Crystal record: CsScSe2 (R3m)

The starting structure is a calculated one from the Alexandria database (agm003142321).

VASP relaxed the cell in HSE06, with PBE PAW potentials (Sc_sv, Se, Cs_sv), a 450 eV cutoff, Gaussian smearing of 0.02 eV, 25% exact exchange screened at 0.2 1/Å, and energies, forces and stresses corrected to twice the k-points along each axis by r2SCAN's change. A copy was also relaxed with r2SCAN (VASP).

Computing times, on virtual CPUs of a shared Intel Xeon server
Method | k-points | One run
HSE06 (VASP) | 5×5×5 | 6.3 min on 12 CPUs
r2SCAN (VASP) | 9×9×9 | 3.1 min on 1 CPU
SCAN (VASP) | 9×9×9 | 3.9 min on 1 CPU
DSH (VASP) | 5×5×5 | 6.2 min on 8 CPUs
RPA@r2SCAN (VASP) | n/a | 56 min on 16 CPUs
One run is the wall time to compute the 4-atom cell from scratch, at fixed geometry with those k-points, plus any analysis of its bands, orbitals and charges, which differs between methods. One run of DSH (VASP) leaves out the run for its permittivity. Semilocal runs correct the energies, forces and stresses of HSE06 (VASP) for a coarse k-mesh, and a single run's time leaves them out. The RPA's time for a cell covers about twenty starts of its program, on the primitive cell and several k-meshes, which count as one run.

A mobility here is the drift mobility that phonons alone allow, with no impurities, defects or alloy disorder; a Hall mobility can be 0.6 to 2 times that. It is from the Boltzmann equation at its own method's geometry, with bands fitted to a separate HSE06 run and spin–orbit coupling added. The phonons and couplings are PBEsol's, as the program for them takes no meta-GGA. The phonons are adjusted to match the speeds of sound and zone-centre vibrations of that method, and PBEsol's permittivity is lowered by a rule tuned to measured ones. In tests with r2SCAN the mobility was 0.7 to 1.2 times the highest measured one for the purest crystals (Si, Ge, GaAs and InP). Across 33 crystals this ratio was typically 1.3, as it was with PBEsol, and between 0.8 and 5 in four cases out of five. A change of under about 10% can be numerical.

Trigonal, R3m (No. 160, hexagonal axes), with a = 4.038 Å, c = 24.904 Å
Sc 3a (0, 0, 0.1684)
Se 3a (0, 0, 0.5604), 3a (0, 0, 0.7761)
Cs 3a (0, 0, 0)

At 0 K, PBEsol in the program Quantum ESPRESSO finds no imaginary vibration at the zone centre. The RPA's numerical error is about 5 meV per atom in a crystal with a clear gap and 15 in one without, or at times three times that, so it doesn't resolve smaller differences. In RPA@r2SCAN (VASP), at the HSE06 geometry, this crystal's formation energy from the elements is −1.824 eV/atom.

Band gap (eV): HSE06 gives 2.36, r2SCAN gives 1.79
Formation energy (eV/atom): HSE06 gives −1.772, r2SCAN gives −1.832
Volume per atom (Å³): HSE06 gives 29.31, r2SCAN gives 29.44
Electron mobility at 300 K (mean over directions), in cm²/(V s): r2SCAN gives 28.6

In HSE06 the gap is indirect; the valence edge is mainly Se p.